Computed properties of Mg2SnGe2O8 (C2/m)

Mg2SnGe2O8 was built from Mg2Ge3O8 (C2/m) by replacing 33.3% of the Ge by Sn in an ordered pattern.

Method
HSE06: hybrid DFT (VASP), gave the structure
G0W0@r2SCAN: many-body GW (VASP), at the HSE06 geometry
r2SCAN: meta-GGA DFT (VASP), relaxed for itself

Computing times, on virtual CPUs of a shared Intel Xeon server
Method | k-points | One run
HSE06 (VASP) | 3×3×3 | not given
r2SCAN (VASP) | 5×5×5 | not given
MS2 (GPAW) | 5×5×5 | 7.3 min on 6 CPUs
HSE12s (VASP) | 3×3×3 | not given
G0W0@r2SCAN (VASP) | 3×3×3 | not given
evGW0@r2SCAN (VASP) | 2×2×3 | not given
G0W0+BSE (VASP) | 5×5×5 | not given
One run is the wall time to compute the 13-atom cell from scratch, at fixed geometry with those k-points, plus any analysis of its bands, orbitals and charges, which differs between methods. Semilocal runs correct the energies, forces and stresses of HSE06 (VASP) and HSE12s (VASP) for a coarse k-mesh, and a single run's time leaves them out. The time of a method with +BSE in its name includes its semilocal bands and screening, but not the run whose gap it borrows.

The G0W0@r2SCAN gap is rough, as its basis and k-mesh aren't fully converged. The HSE06 k-mesh is coarse, which can put its gap about 0.05 eV off.

Structure
data_Mg2SnGe2O8
_symmetry_space_group_name_H-M 'C2/m'
_symmetry_Int_Tables_number 12
_cell_length_a 10.4
_cell_length_b 5.756
_cell_length_c 5.056
_cell_angle_alpha 90
_cell_angle_beta 110.75
_cell_angle_gamma 90
loop_
_atom_site_label
_atom_site_fract_x
_atom_site_fract_y
_atom_site_fract_z
O1 0.1058 0 0.4298
O2 0.3967 0 0.5819
O3 0.3842 0.264 0.1186
Mg1 0.7196 0 0.1535
Sn1 0 0 0
Ge1 0 0.267 0.5

Properties
Band gap (eV): HSE06 gives 4.70, G0W0@r2SCAN gives 5.37, r2SCAN gives 3.46
Formation energy (eV/atom): HSE06 gives −2.052, r2SCAN gives −2.190
Volume per atom (Å³): HSE06 gives 10.88, r2SCAN gives 10.92
Harmonic-mean electron mass (m_e): HSE06 gives 0.332, r2SCAN gives 0.331

In HSE06 the gap is indirect; the conduction edge is mainly O s and Ge s. The self-consistent evGW0@r2SCAN in the program VASP gives a band gap of 5.57 eV. AK13 in the program VASP disagrees on the harmonic-mean electron mass, giving 0.471 m_e. The force field rigid-ion Morse has no result, as it relaxes the crystal to another structure. Excitons were added by the Bethe-Salpeter equation (G0W0+BSE, in VASP), on r2SCAN bands moved rigidly to the gap of G0W0@r2SCAN. The equation's k-mesh and limited bands can put its refractive index 5% off, or 10% near the absorption edge. Too narrow a borrowed gap puts the excitons too low by as much, and an index too high. In G0W0+BSE, the mean refractive index at 589 nm is 1.84.

Stability
At 0 K, the machine-learned potential MACE-MPA-0+D3(BJ) finds no imaginary vibration in a supercell of 26 atoms.